Relaxed structures: Au2CuSn3

A uniaxial stress strained Au2CuSn3 along [1-100]. Positive strain is tensile. The atoms and the rest of the lattice relaxed, so that the only stress is the imposed one.

Au2CuSn3 (P-3m1), -2% uniaxial strain along [1-100], relaxed in PBEsol (VASP):
{"group": "C2/m", "cell": {"a": 7.243, "b": 4.316, "c": 16.075, "beta": 90.27}, "sites": [["Au", "2a", 0, 0, 0], ["Au", "2c", 0, 0, 0.5], ["Au", "4i", 0.0017, 0, 0.1761], ["Cu", "4i", 0.0008, 0, 0.3377], ["Sn", "4i", 0.1612, 0.5, 0.9123], ["Sn", "4i", 0.1621, 0.5, 0.5876], ["Sn", "4i", 0.1639, 0.5, 0.2627]]}

Au2CuSn3 (P-3m1), -1% uniaxial strain along [1-100], relaxed in PBEsol (VASP):
{"group": "C2/m", "cell": {"a": 7.317, "b": 4.292, "c": 16.059, "beta": 90.14}, "sites": [["Au", "2a", 0, 0, 0], ["Au", "2c", 0, 0, 0.5], ["Au", "4i", 0.001, 0, 0.1761], ["Cu", "4i", 0.0005, 0, 0.3376], ["Sn", "4i", 0.1639, 0.5, 0.9123], ["Sn", "4i", 0.1644, 0.5, 0.5877], ["Sn", "4i", 0.1654, 0.5, 0.2627]]}

Au2CuSn3 (P-3m1), +1% uniaxial strain along [1-100], relaxed in PBEsol (VASP):
{"group": "C2/m", "cell": {"a": 7.465, "b": 4.243, "c": 16.012, "beta": 90.15}, "sites": [["Au", "2a", 0, 0, 0], ["Au", "2c", 0, 0, 0.5], ["Au", "4i", 0.0012, 0, 0.176], ["Cu", "4i", 0.0007, 0, 0.3376], ["Sn", "4i", 0.1678, 0.5, 0.7375], ["Sn", "4i", 0.1692, 0.5, 0.4124], ["Sn", "4i", 0.1696, 0.5, 0.0876]]}

Au2CuSn3 (P-3m1), +2% uniaxial strain along [1-100], relaxed in PBEsol (VASP):
{"group": "C2/m", "cell": {"a": 7.539, "b": 4.219, "c": 15.981, "beta": 90.28}, "sites": [["Au", "2a", 0, 0, 0], ["Au", "2c", 0, 0, 0.5], ["Au", "4i", 0.0021, 0, 0.176], ["Cu", "4i", 0.0013, 0, 0.3375], ["Sn", "4i", 0.1691, 0.5, 0.7376], ["Sn", "4i", 0.1717, 0.5, 0.4123], ["Sn", "4i", 0.1723, 0.5, 0.0876]]}

Au2CuSn3 (P-3m1), +2% uniaxial strain along [1-100], other dimensions held, relaxed in PBEsol (VASP):
{"group": "C2/m", "cell": {"a": 7.539, "b": 4.267, "c": 16.039, "beta": 90.0}, "sites": [["Au", "2a", 0, 0, 0], ["Au", "2c", 0, 0, 0.5], ["Au", "4i", 0.0016, 0, 0.824], ["Cu", "4i", 0.0011, 0, 0.6625], ["Sn", "4i", 0.168, 0.5, 0.262], ["Sn", "4i", 0.1699, 0.5, 0.5873], ["Sn", "4i", 0.1702, 0.5, 0.9125]]}
